Na2YBiTeSe3 (Pm)

Na2YBiTeSe3 was modelled from Na2AcBiSe4 (P2/m) by replacing Ac by Y, then replacing 25% of the Se by Te in an ordered pattern.

How was it computed?
We optimised the atoms and lattice with plane-wave HSE06 in our DFT code, keeping the symmetry. For comparison we relaxed it with r2SCAN (our DFT code) and the machine-learned potential PET-MAD-S 1.6.

Computing times, on virtual CPUs of a shared AMD EPYC server
Method | k-points | One run
HSE06 (our DFT code) | 2×4×2 | 84 s on 1 CPU
r2SCAN (our DFT code) | 4×7×4 | 1.7 min on 1 CPU
r2SCAN+D3(BJ)-ATM (our DFT code) | 4×7×4 | 65 s on 1 CPU
mTASK (VASP) | 4×7×4 | not given
DD-PBE0 (VASP) | 2×4×2 | not given
PET-MAD-S 1.6 | n/a | under 1 s on 1 CPU
One run is the wall time to compute the 8-atom cell from scratch, at fixed geometry with those k-points, plus any analysis of its bands, orbitals and charges, which differs between methods. One run of DD-PBE0 (VASP) leaves out the run for its permittivity. Semilocal runs correct the energies, forces and stresses of HSE06 (our DFT code) for a coarse k-mesh, and a single run's time leaves them out.

Spin-orbit coupling is left out of the properties listed below, though the crystal holds Bi and Te. The HSE06 k-mesh is coarse, which can put its gap about 0.05 eV off.

Where are the atoms?
{"space_group": "Pm (No. 6)", "abc_angstrom": [7.366, 4.224, 7.56], "angles": [90, 108.62, 90], "sites": [["Na", "1a", 0.0102, 0, 0.9926], ["Na", "1b", 0.4796, 0.5, 0.9818], ["Te", "1a", 0.7497, 0, 0.2537], ["Se", "1a", 0.2508, 0, 0.7387], ["Se", "1b", 0.2683, 0.5, 0.2865], ["Se", "1b", 0.7379, 0.5, 0.7283], ["Bi", "1b", 0.0056, 0.5, 0.5032], ["Y", "1a", 0.4979, 0, 0.5153]]}

Y has 5 Se at 2.85 to 2.91 and 1 Te at 3.11 Å; Bi has 4 Se at 2.91 to 2.99 and 2 Te at 3.05 Å.

What does the calculation predict?
Property | HSE06 | r2SCAN | PET-MAD-S 1.6
Band gap (eV) | 2.32 | 2.09 | n/a
Formation energy (eV/atom) | −1.286 | −1.342 | −1.340
Volume per atom (Å³) | 27.87 | 27.86 | 27.92
Bulk modulus (GPa) | n/a | n/a | 34
Shear modulus (GPa) | n/a | n/a | 22

In HSE06 the gap is indirect.

What is known of its stability?
At 0 K, HSE06 finds no imaginary vibration at the zone centre. Its HSE06 energy of mixing from Na2YBiSe4 and Na2YBiTe4 in the P2/m structure is +6 meV/atom.